RhNiCu (Imm2)

RhNiCu was modelled from CoNiCu (Imm2; itself made from Cu by substitution) by replacing Co by Rh.

PBEsol: plane-wave DFT (VASP), gave the structure
PET-OMat-S: machine-learned potential, relaxed for itself
LDA: plane-wave DFT (GPAW), at the PBEsol geometry

Computing times, on virtual CPUs of a shared server
Method | k-points | One run
PBEsol (VASP) | 15×15×15 | not given
LDA (GPAW) | 15×15×15 | 19 min on 8 CPUs
PET-OMat-S | n/a | under 1 s on 1 CPU
One run is the wall time to compute the 3-atom cell from scratch, at fixed geometry with those k-points, plus any analysis of its bands, orbitals and charges, which differs between methods.

The density of states is a broadened average over interpolated bands, and can be 20% or more from the value at the Fermi level itself. Bulk RhNiCu (RhNiCu) was computed with parallel spins. At its relaxed geometry under PBEsol, one antiparallel start ends about 20 meV per magnetic atom higher, and no other order was tried.

Orthorhombic, Imm2 (No. 44), with a = 2.601 Å, b = 3.558 Å, c = 7.728 Å
Rh 2a (0, 0, 0.669)
Ni 2a (0, 0, 0.334)
Cu 2a (0, 0, 0.997)

At 0 K, PET-OMat-S finds no imaginary vibration in a supercell of 48 atoms. In PBEsol it is unstable against its elements.

Formation energy (eV/atom): PBEsol gives 0.092, PET-OMat-S gives 0.076
Spin moment per atom (μB): PBEsol gives 0.43, LDA gives 0.33
Volume per atom (Å³): PBEsol gives 11.92, PET-OMat-S gives 12.39
Bulk modulus (GPa): PET-OMat-S gives 187
Density of states within 0.4 eV of E_F (states/eV per atom): PBEsol gives 1.31, LDA gives 1.42

It has no band gap in PBEsol, and the states at the Fermi level are mainly Rh d and Ni d.